Relaxed structures: V2O3

Biaxial strain was applied to V2O3 in the (11-20) plane. Positive strain is tensile. The atoms and the rest of the lattice relaxed, so that the only stress is the imposed one.

V2O3 (R-3c), -2% biaxial strain in the (11-20) plane, spin-polarized, relaxed in PBEsol:
{"group": "C2/c", "cell": {"a": 8.104, "b": 4.877, "c": 5.376, "beta": 120.16}, "sites": [["O", "4e", 0, 0.4285, 0.25], ["O", "8f", 0.1631, 0.0831, 0.7479], ["V", "8f", 0.0907, 0.2501, 0.02]]}

V2O3 (R-3c), -2% biaxial strain in the (11-20) plane, spin-polarized, relaxed in r2SCAN (doubtful):
{"group": "C2/c", "cell": {"a": 8.442, "b": 5.105, "c": 5.373, "beta": 121.58}, "sites": [["O", "4e", 0, 0.4409, 0.25], ["O", "8f", 0.1555, 0.0931, 0.746], ["V", "8f", 0.1, 0.2498, 0.0436]]}

V2O3 (R-3c), -2% biaxial strain in the (11-20) plane, spin-polarized, relaxed in HSE06 (doubtful):
{"group": "C2/c", "cell": {"a": 8.541, "b": 5.134, "c": 5.34, "beta": 122.22}, "sites": [["O", "4e", 0, 0.4471, 0.25], ["O", "8f", 0.1514, 0.0978, 0.7498], ["V", "8f", 0.1011, 0.2501, 0.0553]]}

V2O3 (R-3c), -1% biaxial strain in the (11-20) plane, spin-polarized, relaxed in PBEsol:
{"group": "C2/c", "cell": {"a": 8.187, "b": 4.824, "c": 5.431, "beta": 120.16}, "sites": [["O", "4e", 0, 0.4263, 0.25], ["O", "8f", 0.163, 0.0851, 0.749], ["V", "8f", 0.0902, 0.2501, 0.0195]]}

V2O3 (R-3c), -1% biaxial strain in the (11-20) plane, spin-polarized, relaxed in HSE06 (doubtful):
{"group": "C2/c", "cell": {"a": 8.628, "b": 5.082, "c": 5.394, "beta": 122.22}, "sites": [["O", "4e", 0, 0.4467, 0.25], ["O", "8f", 0.1516, 0.0981, 0.7498], ["V", "8f", 0.101, 0.25, 0.0541]]}

V2O3 (R-3c), +1% biaxial strain in the (11-20) plane, spin-polarized, relaxed in PBEsol:
{"group": "C2/c", "cell": {"a": 8.352, "b": 4.728, "c": 5.541, "beta": 120.16}, "sites": [["O", "4e", 0, 0.4225, 0.25], ["O", "8f", 0.1627, 0.0891, 0.751], ["V", "8f", 0.0892, 0.2499, 0.0187]]}

V2O3 (R-3c), +1% biaxial strain in the (11-20) plane, spin-polarized, relaxed in HSE06 (doubtful):
{"group": "C2/c", "cell": {"a": 8.802, "b": 4.984, "c": 5.503, "beta": 122.22}, "sites": [["O", "4e", 0, 0.446, 0.25], ["O", "8f", 0.1521, 0.0982, 0.7501], ["V", "8f", 0.1009, 0.2501, 0.0515]]}

V2O3 (R-3c), +2% biaxial strain in the (11-20) plane, spin-polarized, relaxed in PBEsol:
{"group": "C2/c", "cell": {"a": 8.435, "b": 4.683, "c": 5.596, "beta": 120.16}, "sites": [["O", "4e", 0, 0.4209, 0.25], ["O", "8f", 0.1624, 0.0909, 0.7519], ["V", "8f", 0.0888, 0.2498, 0.0184]]}

V2O3 (R-3c), +2% biaxial strain in the (11-20) plane, spin-polarized, relaxed in r2SCAN (doubtful):
{"group": "C2/c", "cell": {"a": 8.786, "b": 4.848, "c": 5.592, "beta": 121.58}, "sites": [["O", "4e", 0, 0.436, 0.25], ["O", "8f", 0.1577, 0.093, 0.7562], ["V", "8f", 0.0941, 0.249, 0.0393]]}

V2O3 (R-3c), +2% biaxial strain in the (11-20) plane, spin-polarized, relaxed in HSE06 (doubtful):
{"group": "C2/c", "cell": {"a": 8.89, "b": 4.938, "c": 5.558, "beta": 122.22}, "sites": [["O", "4e", 0, 0.4454, 0.25], ["O", "8f", 0.1523, 0.0981, 0.7504], ["V", "8f", 0.1009, 0.2503, 0.0501]]}

V2O3 (R-3c), +2% biaxial strain in the (11-20) plane, other dimensions held, spin-polarized, relaxed in PBEsol:
{"group": "C2/c", "cell": {"a": 8.435, "b": 4.774, "c": 5.596, "beta": 120.16}, "sites": [["O", "4e", 0, 0.4244, 0.25], ["O", "8f", 0.1617, 0.0898, 0.751], ["V", "8f", 0.0894, 0.2498, 0.0192]]}

V2O3 (R-3c), +2% biaxial strain in the (11-20) plane, other dimensions held, spin-polarized, relaxed in r2SCAN (doubtful):
{"group": "C2/c", "cell": {"a": 8.786, "b": 4.973, "c": 5.592, "beta": 121.58}, "sites": [["O", "4e", 0, 0.4393, 0.25], ["O", "8f", 0.156, 0.094, 0.7528], ["V", "8f", 0.0959, 0.2492, 0.0418]]}

V2O3 (R-3c), +2% biaxial strain in the (11-20) plane, other dimensions held, spin-polarized, relaxed in HSE06 (doubtful):
{"group": "C2/c", "cell": {"a": 8.89, "b": 5.032, "c": 5.558, "beta": 122.22}, "sites": [["O", "4e", 0, 0.4471, 0.25], ["O", "8f", 0.1519, 0.098, 0.75], ["V", "8f", 0.1008, 0.2501, 0.0512]]}
